Monoclinic CdCuZn2O4 from first principles

CdCuZn2O4 was modelled from MgSnZn2O4 (P2/m; itself made from MgZnO2 by substitution) by replacing Mg by Cd, then replacing Sn by Cu.

Structure relaxed by r2SCAN in the program VASP. Relaxed separately: PBEsol (GPAW) and the machine-learned potential MACE-MPA-0.

Computing times, on virtual CPUs of a shared Intel Xeon server
Method | k-points | One run
r2SCAN (VASP) | 7×12×7 | not given
PBEsol (GPAW) | 7×12×7 | 3.5 min on 8 CPUs
SCAN (VASP) | 7×12×7 | not given
MACE-MPA-0 | n/a | under 1 s on 1 CPU
One run is the wall time to compute the 8-atom cell from scratch, at fixed geometry with those k-points, plus any analysis of its bands, orbitals and charges, which differs between methods.

A machine-learned potential finds that this structure, once disturbed, distorts and gains at least 26 meV per atom. Optical values are for the mean permittivity over polarisations, from direct transitions, broadened by 0.1 eV or more, and lack excitons, local fields and phonons. They have a k-mesh of their own (12×20×12), which can leave them a few per cent off. Free electrons have Gaussian fillings of 0.2 eV here, and an assumed damping of 0.1 eV. In tests on transparent crystals, the index at 589 nm was typically 11% too high in PBEsol and 6% too high in r2SCAN. In tests on known metals, the reflectance of orange or red light was typically 5 points off, but up to 30 in coloured ones such as copper and gold. In tests on known crystals, the index and extinction at 193 nm were typically 0.1 off, and at times 0.6. The density of states is a broadened average over interpolated bands, and can be 20% or more from the value at the Fermi level itself.

The crystal is monoclinic (P2/m). Its primitive cell in fractional coordinates:
a, b, c = 5.361, 3.104, 5.382 Å; α, β, γ = 90°, 107.02°, 90°
O 0.2438 0 0.7946
O 0.7562 0 0.2054
O 0.2941 0.5 0.2716
O 0.7059 0.5 0.7284
Cd 0 0.5 0.5
Zn 0.5 0 0.5
Zn 0.5 0.5 0
Cu 0 0 0

At 0 K, MACE-MPA-0 finds it unstable, with imaginary vibration at the zone centre (down to 141i cm⁻¹).

Property | r2SCAN | PBEsol | MACE-MPA-0
Formation energy (eV/atom) | −1.161 | −0.980 | −1.091
Volume per atom (Å³) | 10.70 | 10.56 | 11.15
Reflectance at 589 nm (%) | 11.4 | 13.1 | n/a
Refractive index at 589 nm | 1.81 | 2.03 | n/a
Extinction coefficient at 193 nm | 0.82 | 0.89 | n/a
Density of states at E_F (states/eV per atom) | 0.41 | 0.46 | n/a

It has no band gap in r2SCAN, and the states at the Fermi level are mainly Cu d and O p. The hybrid HSE06 in the program VASP has no result, as it failed a test of convergence.